Relaxed structures: WTiMo2Te8

In WTiMo2Te8, one Te atom in 16 (site 2 of 4) was replaced by As or Bi. All runs used one cell of 24 atoms, in which the atoms and the lattice relaxed.

WTiMo2Te8 (Cm), relaxed in rVV10:
{"group": "Cm", "cell": {"a": 7.299, "b": 28.079, "c": 3.631, "beta": 119.83}, "sites": [["Mo", "4b", 0.1664, 0.2501, 0.6665], ["Te", "4b", 0.1679, 0.4329, 0.6678], ["Te", "4b", 0.1684, 0.0629, 0.6683], ["Te", "4b", 0.3331, 0.1856, 0.3332], ["Te", "4b", 0.3339, 0.3143, 0.334], ["Ti", "2a", 0.3142, 0.5, 0.3141], ["W", "2a", 0.3464, 0, 0.3463]]}

As substituting for Te (site 2 of 4) in WTiMo2Te8 (Cm), 1 in 16, relaxed in rVV10:
24
Lattice="-7.2488 0.008 -0.0098 -3.6159 0.0063 6.3023 1.8008 13.9823 3.1611" pbc="T T T"
Ti -5.4 0.039 1.111
Ti -1.819 0.04 1.171
As -3.641 1.616 2.106
Te -7.256 1.915 2.092
Mo -3.628 6.994 2.111
Mo -0.012 6.971 2.111
W -7.419 0.045 4.118
W -3.444 0.109 4.065
Te -7.256 5.182 4.21
Te -3.629 5.171 4.203
Te -7.249 8.794 4.198
Te -3.627 8.792 4.215
Te -5.436 1.748 5.193
Te -1.791 12.09 5.249
Te -5.451 12.156 5.242
Te -9.044 1.913 5.299
Mo -5.44 6.984 5.263
Mo -1.816 6.985 5.27
Te -9.05 5.186 7.364
Te -5.451 5.173 7.362
Te -9.064 8.801 7.361
Te -5.429 8.803 7.358
Te -3.621 12.348 8.328
Te -7.261 12.159 8.416

Bi substituting for Te (site 2 of 4) in WTiMo2Te8 (Cm), 1 in 16, relaxed in rVV10:
24
Lattice="-7.1685 0.0003 -0.0004 -3.584 -0.0002 6.2978 1.7919 14.3324 3.1484" pbc="T T T"
Te -7.168 1.883 2.118
Mo -3.585 7.183 2.089
Mo 0 7.189 2.095
Bi -3.586 2.181 2.158
Te -7.169 5.359 4.185
Te -3.584 5.372 4.189
Te -7.167 9.013 4.18
Te -3.585 9.006 4.178
Ti -3.575 14.232 4.328
Ti -0.009 14.231 4.328
Mo -5.381 7.193 5.237
Mo -1.787 7.194 5.237
Te -5.376 12.388 5.243
Te -1.792 12.353 5.232
Te -8.949 1.744 5.27
Te -5.388 1.744 5.271
W -1.793 14.285 7.206
Te -8.966 5.372 7.326
Te -5.371 5.372 7.327
Te -8.959 9.008 7.334
Te -5.377 9.008 7.335
W -5.375 14.309 7.289
Te -7.186 12.519 8.393
Te -3.567 12.517 8.394
